Relaxed structures: Ca2HgI4

In Ca2HgI4, every Ca atom was replaced by Mg or Sr. Each began in the structure of Ca2HgI4, and the atoms and the lattice relaxed within its symmetry.

Ca2HgI4 (R-3m), relaxed in optB86b-vdW (VASP):
{"group": "R-3m", "cell": {"a": 4.424, "c": 50.167}, "sites": [["Ca", "6c", 0, 0, 0.4304], ["Hg", "3a", 0, 0, 0], ["I", "6c", 0, 0, 0.1327], ["I", "6c", 0, 0, 0.272]]}

Ca2HgI4 (R-3m), relaxed in vdW-DF2 (VASP):
{"group": "R-3m", "cell": {"a": 4.591, "c": 52.004}, "sites": [["Ca", "6c", 0, 0, 0.4312], ["Hg", "3a", 0, 0, 0], ["I", "6c", 0, 0, 0.1324], ["I", "6c", 0, 0, 0.2701]]}

Ca2HgI4 (R-3m), relaxed in LDA (SIESTA):
{"group": "R-3m", "cell": {"a": 4.297, "c": 47.134}, "sites": [["Ca", "6c", 0, 0, 0.4276], ["Hg", "3a", 0, 0, 0], ["I", "6c", 0, 0, 0.1323], ["I", "6c", 0, 0, 0.2774]]}

Mg2HgI4 (R-3m), unstable to distortion according to a learned potential, relaxed in rVV10 (our DFT code):
{"group": "R-3m", "cell": {"a": 4.173, "c": 49.267}, "sites": [["Hg", "3a", 0, 0, 0], ["I", "6c", 0, 0, 0.1317], ["I", "6c", 0, 0, 0.2706], ["Mg", "6c", 0, 0, 0.4306]]}

Mg2HgI4 (R-3m), unstable to distortion according to a learned potential, relaxed in optB86b-vdW (VASP):
{"group": "R-3m", "cell": {"a": 4.135, "c": 49.87}, "sites": [["Hg", "3a", 0, 0, 0], ["I", "6c", 0, 0, 0.1316], ["I", "6c", 0, 0, 0.2693], ["Mg", "6c", 0, 0, 0.4311]]}

Mg2HgI4 (R-3m), unstable to distortion according to a learned potential, relaxed in vdW-DF2 (VASP):
{"group": "R-3m", "cell": {"a": 4.285, "c": 52.02}, "sites": [["Hg", "3a", 0, 0, 0], ["I", "6c", 0, 0, 0.1313], ["I", "6c", 0, 0, 0.2673], ["Mg", "6c", 0, 0, 0.432]]}

Mg2HgI4 (R-3m), unstable to distortion according to a learned potential, relaxed in LDA (SIESTA):
{"group": "R-3m", "cell": {"a": 4.062, "c": 47.244}, "sites": [["Hg", "3a", 0, 0, 0], ["I", "6c", 0, 0, 0.131], ["I", "6c", 0, 0, 0.2741], ["Mg", "6c", 0, 0, 0.4286]]}

Sr2HgI4 (R-3m), unstable to distortion according to a learned potential, relaxed in rVV10 (our DFT code):
{"group": "R-3m", "cell": {"a": 4.735, "c": 48.326}, "sites": [["Hg", "3a", 0, 0, 0], ["I", "6c", 0, 0, 0.1334], ["I", "6c", 0, 0, 0.2763], ["Sr", "6c", 0, 0, 0.4286]]}

Sr2HgI4 (R-3m), unstable to distortion according to a learned potential, relaxed in optB86b-vdW (VASP):
{"group": "R-3m", "cell": {"a": 4.707, "c": 49.523}, "sites": [["Hg", "3a", 0, 0, 0], ["I", "6c", 0, 0, 0.1332], ["I", "6c", 0, 0, 0.2741], ["Sr", "6c", 0, 0, 0.4295]]}

Sr2HgI4 (R-3m), unstable to distortion according to a learned potential, relaxed in vdW-DF2 (VASP):
{"group": "R-3m", "cell": {"a": 4.872, "c": 51.195}, "sites": [["Hg", "3a", 0, 0, 0], ["I", "6c", 0, 0, 0.133], ["I", "6c", 0, 0, 0.2724], ["Sr", "6c", 0, 0, 0.4303]]}

Sr2HgI4 (R-3m), unstable to distortion according to a learned potential, relaxed in LDA (SIESTA):
{"group": "R-3m", "cell": {"a": 4.613, "c": 45.471}, "sites": [["Hg", "3a", 0, 0, 0], ["I", "6c", 0, 0, 0.1324], ["I", "6c", 0, 0, 0.2808], ["Sr", "6c", 0, 0, 0.4259]]}

Sr2HgI4 (R-3m), held on the lattice of Ca2HgI4, relaxed in r2SCAN+rVV10 (our DFT code):
{"group": "R-3m", "cell": {"a": 4.437, "c": 49.736}, "sites": [["Hg", "3a", 0, 0, 0], ["I", "6c", 0, 0, 0.1343], ["I", "6c", 0, 0, 0.2774], ["Sr", "6c", 0, 0, 0.4285]]}

Sr2HgI4 (R-3m), held on the lattice of Ca2HgI4, relaxed in rVV10 (our DFT code):
{"group": "R-3m", "cell": {"a": 4.456, "c": 49.236}, "sites": [["Hg", "3a", 0, 0, 0], ["I", "6c", 0, 0, 0.135], ["I", "6c", 0, 0, 0.2782], ["Sr", "6c", 0, 0, 0.4285]]}

Sr2HgI4 (R-3m), held on the lattice of Ca2HgI4, relaxed in optB86b-vdW (VASP):
{"group": "R-3m", "cell": {"a": 4.424, "c": 50.168}, "sites": [["Hg", "3a", 0, 0, 0], ["I", "6c", 0, 0, 0.1347], ["I", "6c", 0, 0, 0.2767], ["Sr", "6c", 0, 0, 0.429]]}

Sr2HgI4 (R-3m), held on the lattice of Ca2HgI4, relaxed in vdW-DF2 (VASP):
{"group": "R-3m", "cell": {"a": 4.59, "c": 52.0}, "sites": [["Hg", "3a", 0, 0, 0], ["I", "6c", 0, 0, 0.1343], ["I", "6c", 0, 0, 0.2747], ["Sr", "6c", 0, 0, 0.4298]]}

Sr2HgI4 (R-3m), held on the lattice of Ca2HgI4, relaxed in LDA (SIESTA):
{"group": "R-3m", "cell": {"a": 4.298, "c": 47.149}, "sites": [["Hg", "3a", 0, 0, 0], ["I", "6c", 0, 0, 0.1348], ["I", "6c", 0, 0, 0.2816], ["Sr", "6c", 0, 0, 0.4268]]}
